Relaxed structures: AlCu5

In AlCu5, every Al atom was replaced by Co, Rh, Ag or Pt. Each began in the structure of AlCu5, and the atoms and the lattice relaxed within its symmetry.

AlCu5 (P2/m), relaxed in PBEsol (our DFT code):
{"group": "P2/m", "cell": {"a": 4.334, "b": 2.636, "c": 6.214, "beta": 92.44}, "sites": [["Al", "1a", 0, 0, 0], ["Cu", "1e", 0.5, 0.5, 0], ["Cu", "2m", 0.336, 0, 0.6653], ["Cu", "2n", 0.1661, 0.5, 0.3366]]}

AlCu5 (P2/m), relaxed in vdW-DF2 (VASP):
{"group": "P2/m", "cell": {"a": 4.544, "b": 2.743, "c": 6.496, "beta": 92.0}, "sites": [["Al", "1a", 0, 0, 0], ["Cu", "1e", 0.5, 0.5, 0], ["Cu", "2m", 0.3332, 0, 0.6635], ["Cu", "2n", 0.1652, 0.5, 0.3318]]}

AlCu5 (P2/m), relaxed in r2SCAN (our DFT code):
{"group": "P2/m", "cell": {"a": 4.343, "b": 2.645, "c": 6.238, "beta": 92.71}, "sites": [["Al", "1a", 0, 0, 0], ["Cu", "1e", 0.5, 0.5, 0], ["Cu", "2m", 0.3363, 0, 0.665], ["Cu", "2n", 0.1654, 0.5, 0.3363]]}

AlCu5 (P2/m), relaxed in HSE06 (our DFT code):
{"group": "P2/m", "cell": {"a": 4.463, "b": 2.634, "c": 6.333, "beta": 91.01}, "sites": [["Al", "1a", 0, 0, 0], ["Cu", "1e", 0.5, 0.5, 0], ["Cu", "2m", 0.3339, 0, 0.6636], ["Cu", "2n", 0.1663, 0.5, 0.3337]]}

CoCu5 (P2/m), spin-polarized, relaxed in r2SCAN (our DFT code):
{"group": "P2/m", "cell": {"a": 4.408, "b": 2.49, "c": 6.24, "beta": 90.07}, "sites": [["Co", "1a", 0, 0, 0], ["Cu", "1e", 0.5, 0.5, 0], ["Cu", "2m", 0.3347, 0, 0.3335], ["Cu", "2n", 0.1652, 0.5, 0.667]]}

RhCu5 (P2/m), spin-polarized, relaxed in r2SCAN (our DFT code):
{"group": "P2/m", "cell": {"a": 4.407, "b": 2.592, "c": 6.277, "beta": 91.64}, "sites": [["Cu", "1e", 0.5, 0.5, 0], ["Cu", "2m", 0.3384, 0, 0.6638], ["Cu", "2n", 0.1685, 0.5, 0.3398], ["Rh", "1a", 0, 0, 0]]}

AgCu5 (P2/m), relaxed in r2SCAN (our DFT code):
{"group": "P2/m", "cell": {"a": 4.472, "b": 2.648, "c": 6.331, "beta": 91.79}, "sites": [["Ag", "1a", 0, 0, 0], ["Cu", "1e", 0.5, 0.5, 0], ["Cu", "2m", 0.3426, 0, 0.6656], ["Cu", "2n", 0.1717, 0.5, 0.3491]]}

PtCu5 (P2/m), relaxed in PBEsol (our DFT code):
{"group": "P2/m", "cell": {"a": 4.358, "b": 2.671, "c": 6.231, "beta": 92.5}, "sites": [["Cu", "1e", 0.5, 0.5, 0], ["Cu", "2m", 0.3368, 0, 0.6629], ["Cu", "2n", 0.171, 0.5, 0.3421], ["Pt", "1a", 0, 0, 0]]}

PtCu5 (P2/m), relaxed in vdW-DF2 (VASP):
{"group": "P2/m", "cell": {"a": 4.573, "b": 2.823, "c": 6.528, "beta": 92.16}, "sites": [["Cu", "1e", 0.5, 0.5, 0], ["Cu", "2m", 0.3353, 0, 0.6608], ["Cu", "2n", 0.172, 0.5, 0.3412], ["Pt", "1a", 0, 0, 0]]}

PtCu5 (P2/m), relaxed in HSE06 (our DFT code):
{"group": "P2/m", "cell": {"a": 4.413, "b": 2.719, "c": 6.317, "beta": 92.78}, "sites": [["Cu", "1e", 0.5, 0.5, 0], ["Cu", "2m", 0.3355, 0, 0.6635], ["Cu", "2n", 0.1701, 0.5, 0.3397], ["Pt", "1a", 0, 0, 0]]}

CoCu5 (P2/m), held on the lattice of AlCu5, spin-polarized, relaxed in PBEsol (our DFT code):
{"group": "P2/m", "cell": {"a": 4.334, "b": 2.636, "c": 6.214, "beta": 92.45}, "sites": [["Co", "1a", 0, 0, 0], ["Cu", "1e", 0.5, 0.5, 0], ["Cu", "2m", 0.3319, 0, 0.6674], ["Cu", "2n", 0.167, 0.5, 0.331]]}

CoCu5 (P2/m), held on the lattice of AlCu5, spin-polarized, relaxed in r2SCAN (our DFT code):
{"group": "P2/m", "cell": {"a": 4.343, "b": 2.645, "c": 6.238, "beta": 92.72}, "sites": [["Co", "1a", 0, 0, 0], ["Cu", "1e", 0.5, 0.5, 0], ["Cu", "2m", 0.3321, 0, 0.6681], ["Cu", "2n", 0.1673, 0.5, 0.3344]]}
